Relaxed structures: Ta2W

The outermost plane of Ta on both faces of a (001) film of Ta2W was replaced by Ti, V or Nb. The film has 6 atoms in its cell. They relaxed, at the in-plane lattice that an earlier step gave it.

A (001) film of Ta2W, about 10 Å thick, relaxed in PBEsol (GPAW):
6
Lattice="3.2219 0 0 0 3.2219 0 0 0 21.032" pbc="T T F"
Ta 0 0 6.597
W 1.611 1.611 8.032
Ta 0 0 9.607
Ta 1.611 1.611 11.425
W 0 0 13
Ta 1.611 1.611 14.435

A (001) film of Ta2W, about 10 Å thick, relaxed in LDA (our DFT code):
6
Lattice="3.2219 0 0 0 3.2219 0 0 0 21.032" pbc="T T F"
Ta 0 0 6.66
W 1.611 1.611 8.069
Ta 0 0 9.622
Ta 1.611 1.611 11.41
W 0 0 12.963
Ta 1.611 1.611 14.372

A (001) film of Ta2W, about 10 Å thick, relaxed in vdW-DF3-opt2 (Quantum ESPRESSO):
6
Lattice="3.2219 0 0 0 3.2219 0 0 0 21.032" pbc="T T F"
Ta 0 0 6.566
W 1.611 1.611 8.016
Ta 0 0 9.602
Ta 1.611 1.611 11.43
W 0 0 13.016
Ta 1.611 1.611 14.466

A (001) film of Ta2W, about 10 Å thick, relaxed in r2SCAN (our DFT code):
6
Lattice="3.2219 0 0 0 3.2219 0 0 0 21.032" pbc="T T F"
Ta 0 0 6.568
W 1.611 1.611 8.005
Ta 0 0 9.596
Ta 1.611 1.611 11.436
W 0 0 13.027
Ta 1.611 1.611 14.464

A (001) film of Ta2W, about 10 Å thick, with Ti for the outermost Ta, relaxed in PBEsol (GPAW):
6
Lattice="3.2219 0 0 0 3.2219 0 0 0 20.8244" pbc="T T F"
Ti 0 0 6.556
W 1.611 1.611 7.962
Ta 0 0 9.545
Ta 1.611 1.611 11.28
W 0 0 12.862
Ti 1.611 1.611 14.269

A (001) film of Ta2W, about 10 Å thick, with Ti for the outermost Ta, relaxed in LDA (our DFT code):
6
Lattice="3.2219 0 0 0 3.2219 0 0 0 20.8244" pbc="T T F"
Ti 0 0 6.633
W 1.611 1.611 8.003
Ta 0 0 9.564
Ta 1.611 1.611 11.261
W 0 0 12.822
Ti 1.611 1.611 14.192

A (001) film of Ta2W, about 10 Å thick, with Ti for the outermost Ta, relaxed in r2SCAN (our DFT code):
6
Lattice="3.2219 0 0 0 3.2219 0 0 0 20.8244" pbc="T T F"
Ti 0 0 6.512
W 1.611 1.611 7.931
Ta 0 0 9.528
Ta 1.611 1.611 11.296
W 0 0 12.894
Ti 1.611 1.611 14.312

A (001) film of Ta2W, about 10 Å thick, with V for the outermost Ta, spin-polarized, relaxed in PBEsol (GPAW):
6
Lattice="3.2219 0 0 0 3.2219 0 0 0 20.8244" pbc="T T F"
V 0 0 6.649
W 1.611 1.611 7.935
Ta 0 0 9.543
Ta 1.611 1.611 11.281
W 0 0 12.889
V 1.611 1.611 14.175

A (001) film of Ta2W, about 10 Å thick, with V for the outermost Ta, spin-polarized, relaxed in LDA (our DFT code):
6
Lattice="3.2219 0 0 0 3.2219 0 0 0 20.8244" pbc="T T F"
V 0 0 6.739
W 1.611 1.611 7.977
Ta 0 0 9.561
Ta 1.611 1.611 11.264
W 0 0 12.848
V 1.611 1.611 14.085

A (001) film of Ta2W, about 10 Å thick, with V for the outermost Ta, spin-polarized, relaxed in r2SCAN (our DFT code) (doubtful):
6
Lattice="3.2219 0 0 0 3.2219 0 0 0 20.8244" pbc="T T F"
V 0 0 6.582
W 1.611 1.611 7.91
Ta 0 0 9.529
Ta 1.611 1.611 11.295
W 0 0 12.914
V 1.611 1.611 14.243

A (001) film of Ta2W, about 10 Å thick, with Nb for the outermost Ta, relaxed in PBEsol (GPAW):
6
Lattice="3.2219 0 0 0 3.2219 0 0 0 20.8244" pbc="T T F"
Nb 0 0 6.474
W 1.611 1.611 7.929
Ta 0 0 9.505
Ta 1.611 1.611 11.319
W 0 0 12.895
Nb 1.611 1.611 14.35

A (001) film of Ta2W, about 10 Å thick, with Nb for the outermost Ta, relaxed in LDA (our DFT code):
6
Lattice="3.2219 0 0 0 3.2219 0 0 0 20.8244" pbc="T T F"
Nb 0 0 6.534
W 1.611 1.611 7.97
Ta 0 0 9.523
Ta 1.611 1.611 11.302
W 0 0 12.854
Nb 1.611 1.611 14.29

A (001) film of Ta2W, about 10 Å thick, with Nb for the outermost Ta, relaxed in vdW-DF3-opt2 (Quantum ESPRESSO):
6
Lattice="3.2219 0 0 0 3.2219 0 0 0 20.8244" pbc="T T F"
Nb 0 0 6.435
W 1.611 1.611 7.914
Ta 0 0 9.503
Ta 1.611 1.611 11.322
W 0 0 12.911
Nb 1.611 1.611 14.39

A (001) film of Ta2W, about 10 Å thick, with Nb for the outermost Ta, relaxed in r2SCAN (our DFT code):
6
Lattice="3.2219 0 0 0 3.2219 0 0 0 20.8244" pbc="T T F"
Nb 0 0 6.433
W 1.611 1.611 7.9
Ta 0 0 9.494
Ta 1.611 1.611 11.331
W 0 0 12.924
Nb 1.611 1.611 14.392
